Relaxed structures: MoSi

One point defect at a time was put into MoSi: Si vacancy; Mo vacancy; H interstitial. The perfect cell has 32 atoms. Its lattice was held, and the atoms relaxed.

MoSi (P4/nmm), relaxed in r2SCAN:
{"group": "P4/nmm", "origin": 2, "cell": {"a": 3.183, "c": 5.499}, "sites": [["Mo", "2c", 0.25, 0.25, 0.1477], ["Si", "2c", 0.25, 0.25, 0.6251]]}

MoSi (P4/nmm), relaxed in PBEsol:
{"group": "P4/nmm", "origin": 2, "cell": {"a": 3.165, "c": 5.502}, "sites": [["Mo", "2c", 0.25, 0.25, 0.1476], ["Si", "2c", 0.25, 0.25, 0.626]]}

MoSi (P4/nmm), relaxed in r2SCAN+D3(BJ):
{"group": "P4/nmm", "origin": 2, "cell": {"a": 3.165, "c": 5.478}, "sites": [["Mo", "2c", 0.25, 0.25, 0.1476], ["Si", "2c", 0.25, 0.25, 0.6246]]}

A neutral Si vacancy in MoSi (P4/nmm), 32-atom cell, relaxed in r2SCAN:
{"group": "I4mm", "cell": {"a": 9.002, "c": 10.998}, "sites": [["Mo", "2a", 0, 0, 0.4483], ["Mo", "2a", 0, 0, 0.9331], ["Mo", "4b", 0, 0.5, 0.4477], ["Mo", "8c", 0.2486, 0.2486, 0.9486], ["Mo", "8d", 0, 0.2506, 0.7998], ["Mo", "8d", 0, 0.2523, 0.3051], ["Si", "2a", 0, 0, 0.6849], ["Si", "4b", 0, 0.5, 0.186], ["Si", "8c", 0.2446, 0.2446, 0.1879], ["Si", "8d", 0, 0.2382, 0.0655], ["Si", "8d", 0, 0.2509, 0.5627]]}

A neutral Si vacancy in MoSi (P4/nmm), 32-atom cell, relaxed in PBEsol:
{"group": "I4mm", "cell": {"a": 8.951, "c": 11.004}, "sites": [["Mo", "2a", 0, 0, 0.4479], ["Mo", "2a", 0, 0, 0.9332], ["Mo", "4b", 0, 0.5, 0.4477], ["Mo", "8c", 0.2486, 0.2486, 0.9483], ["Mo", "8d", 0, 0.2508, 0.8], ["Mo", "8d", 0, 0.2517, 0.305], ["Si", "2a", 0, 0, 0.6852], ["Si", "4b", 0, 0.5, 0.1862], ["Si", "8c", 0.2452, 0.2452, 0.1882], ["Si", "8d", 0, 0.2366, 0.0658], ["Si", "8d", 0, 0.251, 0.5621]]}

A neutral Si vacancy in MoSi (P4/nmm), 32-atom cell, relaxed in r2SCAN+D3(BJ):
{"group": "I4mm", "cell": {"a": 8.953, "c": 10.957}, "sites": [["Mo", "2a", 0, 0, 0.4483], ["Mo", "2a", 0, 0, 0.9334], ["Mo", "4b", 0, 0.5, 0.4477], ["Mo", "8c", 0.2486, 0.2486, 0.9486], ["Mo", "8d", 0, 0.2507, 0.7999], ["Mo", "8d", 0, 0.2519, 0.3049], ["Si", "2a", 0, 0, 0.6847], ["Si", "4b", 0, 0.5, 0.1856], ["Si", "8c", 0.2448, 0.2448, 0.1875], ["Si", "8d", 0, 0.2375, 0.0659], ["Si", "8d", 0, 0.2509, 0.5629]]}

A neutral Mo vacancy in MoSi (P4/nmm), 32-atom cell, relaxed in r2SCAN:
{"group": "I4mm", "cell": {"a": 9.002, "c": 10.998}, "sites": [["Mo", "2a", 0, 0, 0.4475], ["Mo", "4b", 0, 0.5, 0.4491], ["Mo", "8c", 0.249, 0.249, 0.4487], ["Mo", "8d", 0, 0.2493, 0.3002], ["Mo", "8d", 0, 0.2511, 0.8038], ["Si", "2a", 0, 0, 0.1928], ["Si", "2a", 0, 0, 0.6904], ["Si", "4b", 0, 0.5, 0.1865], ["Si", "8c", 0.2495, 0.2495, 0.6875], ["Si", "8d", 0, 0.2372, 0.0574], ["Si", "8d", 0, 0.2504, 0.5648]]}

A neutral Mo vacancy in MoSi (P4/nmm), 32-atom cell, relaxed in PBEsol:
{"group": "I4mm", "cell": {"a": 8.951, "c": 11.004}, "sites": [["Mo", "2a", 0, 0, 0.4474], ["Mo", "4b", 0, 0.5, 0.4492], ["Mo", "8c", 0.2484, 0.2484, 0.4486], ["Mo", "8d", 0, 0.2494, 0.3004], ["Mo", "8d", 0, 0.2511, 0.8042], ["Si", "2a", 0, 0, 0.1934], ["Si", "2a", 0, 0, 0.6909], ["Si", "4b", 0, 0.5, 0.1869], ["Si", "8c", 0.2494, 0.2494, 0.688], ["Si", "8d", 0, 0.2354, 0.0561], ["Si", "8d", 0, 0.2506, 0.5646]]}

A neutral Mo vacancy in MoSi (P4/nmm), 32-atom cell, relaxed in r2SCAN+D3(BJ):
{"group": "I4mm", "cell": {"a": 8.953, "c": 10.957}, "sites": [["Mo", "2a", 0, 0, 0.4474], ["Mo", "4b", 0, 0.5, 0.4492], ["Mo", "8c", 0.249, 0.249, 0.4487], ["Mo", "8d", 0, 0.2494, 0.3003], ["Mo", "8d", 0, 0.2507, 0.804], ["Si", "2a", 0, 0, 0.1925], ["Si", "2a", 0, 0, 0.69], ["Si", "4b", 0, 0.5, 0.1862], ["Si", "8c", 0.2495, 0.2495, 0.6872], ["Si", "8d", 0, 0.2361, 0.0575], ["Si", "8d", 0, 0.2505, 0.5651]]}

A neutral H interstitial in MoSi (P4/nmm), 32-atom cell, relaxed in r2SCAN:
{"group": "I-42m", "cell": {"a": 9.002, "c": 10.998}, "sites": [["H", "2a", 0, 0, 0], ["Mo", "8i", 0.1256, 0.1256, 0.4265], ["Mo", "8i", 0.1272, 0.1272, 0.9212], ["Mo", "16j", 0.1241, 0.3743, 0.0741], ["Si", "8i", 0.1253, 0.1253, 0.6859], ["Si", "8i", 0.1263, 0.1263, 0.1898], ["Si", "16j", 0.1233, 0.375, 0.3121]]}

A neutral H interstitial in MoSi (P4/nmm), 32-atom cell, relaxed in PBEsol:
{"group": "I-42m", "cell": {"a": 8.951, "c": 11.004}, "sites": [["H", "2a", 0, 0, 0], ["Mo", "8i", 0.1256, 0.1256, 0.4266], ["Mo", "8i", 0.1274, 0.1274, 0.9212], ["Mo", "16j", 0.1241, 0.3743, 0.074], ["Si", "8i", 0.1253, 0.1253, 0.6855], ["Si", "8i", 0.1261, 0.1261, 0.1892], ["Si", "16j", 0.1232, 0.3749, 0.3125]]}

A neutral H interstitial in MoSi (P4/nmm), 32-atom cell, relaxed in r2SCAN+D3(BJ):
{"group": "I-42m", "cell": {"a": 8.953, "c": 10.957}, "sites": [["H", "2a", 0, 0, 0], ["Mo", "8i", 0.1255, 0.1255, 0.4265], ["Mo", "8i", 0.1273, 0.1273, 0.9213], ["Mo", "16j", 0.1241, 0.3743, 0.074], ["Si", "8i", 0.1254, 0.1254, 0.6862], ["Si", "8i", 0.1262, 0.1262, 0.1899], ["Si", "16j", 0.1233, 0.3749, 0.3118]]}
